Relaxed structures: InGaN2

A uniaxial stress strained InGaN2 along [100]. Positive strain is tensile. Indices refer to the conventional cell of the ordered crystal (P-4m2). On the cubic axes of the simpler crystal in which Ga and In aren't told apart, [100] is of the type <110>. The atoms and the rest of the lattice relaxed, so that the only stress is the imposed one.

InGaN2 (P-4m2), -2% uniaxial strain along [100], relaxed in PBE (Quantum ESPRESSO):
{"group": "Pmm2", "cell": {"a": 3.312, "b": 3.376, "c": 4.9}, "sites": [["Ga", "1a", 0, 0, 0.4989], ["In", "1d", 0.5, 0.5, 0.9982], ["N", "1b", 0, 0.5, 0.2807], ["N", "1c", 0.5, 0, 0.7222]]}

InGaN2 (P-4m2), -1% uniaxial strain along [100], relaxed in PBE (Quantum ESPRESSO):
{"group": "Pmm2", "cell": {"a": 3.346, "b": 3.378, "c": 4.871}, "sites": [["Ga", "1a", 0, 0, 0.4995], ["In", "1d", 0.5, 0.5, 0.9991], ["N", "1b", 0, 0.5, 0.2801], ["N", "1c", 0.5, 0, 0.7214]]}

InGaN2 (P-4m2), +1% uniaxial strain along [100], relaxed in PBE (Quantum ESPRESSO):
{"group": "Pmm2", "cell": {"a": 3.382, "b": 3.414, "c": 4.813}, "sites": [["Ga", "1a", 0, 0, 0.4995], ["In", "1d", 0.5, 0.5, 0.9991], ["N", "1b", 0, 0.5, 0.2803], ["N", "1c", 0.5, 0, 0.7211]]}

InGaN2 (P-4m2), +2% uniaxial strain along [100], relaxed in PBE (Quantum ESPRESSO):
{"group": "Pmm2", "cell": {"a": 3.385, "b": 3.448, "c": 4.783}, "sites": [["Ga", "1a", 0, 0, 0.4991], ["In", "1d", 0.5, 0.5, 0.9982], ["N", "1b", 0, 0.5, 0.2811], ["N", "1c", 0.5, 0, 0.7217]]}

InGaN2 (P-4m2), +2% uniaxial strain along [100], other dimensions held, relaxed in PBE (Quantum ESPRESSO):
{"group": "Pmm2", "cell": {"a": 3.38, "b": 3.448, "c": 4.842}, "sites": [["Ga", "1a", 0, 0, 0.4991], ["In", "1d", 0.5, 0.5, 0.9982], ["N", "1b", 0, 0.5, 0.2807], ["N", "1c", 0.5, 0, 0.7221]]}
